Relaxed structures: ZrNi2Sn

Films of ZrNi2Sn were cut with (10-10) or (11-20) faces. Each has the bulk's composition, and bare surfaces. Indices refer to the conventional cell of the ordered crystal (P63/mmc). The in-plane lattice was held at the bulk's, and all atoms relaxed.

The (10-10) surface of ZrNi2Sn (P63/mmc), 11.0 Å film, relaxed in r2SCAN:
24
Lattice="4.2465 0 0 0 8.1149 0 0 0 22.7709" pbc="T T F"
Ni 0 4.934 6.678
Ni 0 7.239 6.678
Zr 0 2.029 6.8
Sn 2.123 0.009 7.552
Sn 2.123 4.048 7.552
Ni 0 0.745 8.953
Ni 0 3.312 8.953
Zr 0 6.086 8.981
Zr 2.123 2.029 10.137
Ni 2.123 4.764 10.105
Ni 2.123 7.408 10.105
Sn 0 0 11.385
Sn 0 4.057 11.385
Zr 2.123 6.086 12.634
Ni 2.123 0.707 12.666
Ni 2.123 3.351 12.666
Zr 0 2.029 13.79
Ni 0 4.803 13.818
Ni 0 7.37 13.818
Sn 2.123 4.067 15.219
Sn 2.123 8.105 15.219
Zr 0 6.086 15.971
Ni 0 0.876 16.093
Ni 0 3.181 16.093

The (11-20) surface of ZrNi2Sn (P63/mmc), 10.6 Å film, relaxed in r2SCAN:
40
Lattice="8.1149 0 0 0 7.3551 0 0 0 21.4619" pbc="T T F"
Sn 0 3.678 6.269
Sn 4.057 3.678 6.269
Ni 0.754 1.209 6.614
Ni 3.304 1.209 6.614
Zr 6.086 1.196 6.626
Ni 4.811 6.146 6.614
Ni 7.361 6.146 6.614
Zr 2.029 6.159 6.626
Zr 2.029 2.473 8.58
Ni 4.792 2.493 8.566
Ni 7.381 2.493 8.566
Ni 0.734 4.862 8.566
Ni 3.323 4.862 8.566
Zr 6.086 4.882 8.58
Sn 0 0 8.658
Sn 4.057 0 8.658
Ni 0.753 1.248 10.731
Ni 3.305 1.248 10.731
Zr 6.086 1.274 10.731
Sn 0 3.678 10.731
Sn 4.057 3.678 10.731
Zr 2.029 6.081 10.731
Ni 4.81 6.107 10.731
Ni 7.362 6.107 10.731
Sn 0 0 12.804
Sn 4.057 0 12.804
Zr 2.029 2.473 12.881
Ni 4.792 2.493 12.896
Ni 7.381 2.493 12.896
Ni 0.734 4.862 12.896
Ni 3.323 4.862 12.896
Zr 6.086 4.882 12.881
Ni 0.754 1.209 14.848
Ni 3.304 1.209 14.848
Zr 6.086 1.196 14.836
Ni 4.811 6.146 14.848
Ni 7.361 6.146 14.848
Zr 2.029 6.159 14.836
Sn 0 3.678 15.193
Sn 4.057 3.678 15.193
